Relaxed structures: Hf2Zr2S7Te

In Hf2Zr2S7Te, one S atom in 14 (site 3 of 7) was replaced by Cl or Se. All runs used one cell of 24 atoms, in which the atoms and the lattice relaxed.

Cl substituting for S (site 3 of 7) in Hf2Zr2S7Te (Pm), 1 in 14, relaxed in r2SCAN+D3(BJ):
24
Lattice="0 7.35 0 6.3606 3.675 -0.004 0.0071 3.675 -12.1654" pbc="T T T"
S 1.017 5.512 -10.915
S 1.049 9.187 -10.828
Te 4.261 7.357 -10.436
Te 4.261 11.018 -10.436
S 2.099 3.674 -7.45
S 5.327 5.512 -7.435
S 2.099 7.351 -7.45
S 5.326 9.187 -7.433
Hf 0.005 3.676 -6.001
Zr 3.181 5.512 -6.013
Hf 0.005 7.349 -6.001
Zr 3.183 9.187 -6.011
S 1.05 5.513 -4.577
S 4.261 7.35 -4.576
S 1.05 9.187 -4.575
S 4.261 11.025 -4.576
S 2.094 3.69 -1.61
Cl 5.324 5.512 -1.632
S 2.094 7.335 -1.61
S 5.33 9.188 -1.549
Zr 3.098 5.513 -0.158
Zr 3.141 9.187 -0.198
Hf 0.081 3.74 -0.113
Hf 0.081 7.285 -0.113

Cl substituting for S (site 3 of 7) in Hf2Zr2S7Te (Pm), 1 in 14, relaxed in rVV10:
24
Lattice="0 7.4208 0 6.4212 3.7104 -0.0013 0.0021 3.7104 -12.1344" pbc="T T T"
S 1.022 5.566 -10.867
S 1.055 9.276 -10.775
Te 4.29 7.428 -10.375
Te 4.29 11.124 -10.375
S 2.121 3.71 -7.452
S 2.121 7.422 -7.452
S 5.376 5.566 -7.435
S 5.376 9.276 -7.433
Hf 0.004 3.712 -5.983
Zr 3.209 5.566 -5.992
Hf 0.004 7.42 -5.983
Zr 3.211 9.276 -5.992
S 1.06 5.566 -4.539
S 4.297 7.421 -4.539
S 1.061 9.276 -4.538
S 4.297 11.131 -4.539
Cl 5.369 5.566 -1.655
S 2.116 3.725 -1.633
S 2.116 7.406 -1.633
S 5.377 9.276 -1.567
Zr 3.127 5.566 -0.167
Zr 3.169 9.276 -0.208
Hf 0.083 3.778 -0.113
Hf 0.083 7.354 -0.113

Se substituting for S (site 3 of 7) in Hf2Zr2S7Te (Pm), 1 in 14, relaxed in r2SCAN+D3(BJ):
24
Lattice="0 7.3751 0 6.3997 3.6876 -0.0038 0.0069 3.6876 -12.2067" pbc="T T T"
S 1.054 5.531 -10.936
S 1.057 9.219 -10.914
Te 4.289 7.375 -10.46
Te 4.289 11.063 -10.46
S 2.106 3.689 -7.457
S 2.106 7.373 -7.457
S 5.356 5.531 -7.437
S 5.358 9.219 -7.44
Zr 3.197 5.531 -6.028
Hf 6.401 7.376 -6.02
Zr 3.198 9.219 -6.033
Hf 6.401 11.062 -6.02
S 1.054 5.531 -4.598
S 4.281 7.378 -4.609
S 1.058 9.219 -4.604
S 4.281 11.06 -4.609
Se 5.338 5.531 -1.702
S 2.124 3.689 -1.579
S 2.124 7.374 -1.579
S 5.344 9.219 -1.527
Zr 3.156 5.531 -0.176
Zr 3.174 9.219 -0.199
Hf 0.06 3.701 -0.134
Hf 0.06 7.361 -0.134

Se substituting for S (site 3 of 7) in Hf2Zr2S7Te (Pm), 1 in 14, relaxed in rVV10:
24
Lattice="0 7.4363 0 6.4591 3.7182 0.0003 -0.0008 3.7182 -12.1883" pbc="T T T"
S 1.056 5.577 -10.896
S 1.059 9.295 -10.872
Te 4.314 7.436 -10.405
Te 4.314 11.155 -10.405
S 2.127 3.72 -7.467
S 2.127 7.435 -7.467
S 5.402 5.577 -7.444
S 5.404 9.295 -7.448
Hf 0 3.72 -6.008
Zr 3.223 5.577 -6.015
Hf 0 7.435 -6.008
Zr 3.224 9.295 -6.018
S 1.064 5.577 -4.565
S 4.316 7.439 -4.577
S 1.068 9.295 -4.573
S 4.316 11.152 -4.577
Se 5.383 5.577 -1.731
S 2.144 3.72 -1.602
S 2.144 7.434 -1.602
S 5.39 9.295 -1.544
Zr 3.184 5.577 -0.183
Zr 3.201 9.295 -0.211
Hf 0.062 3.733 -0.132
Hf 0.062 7.422 -0.132
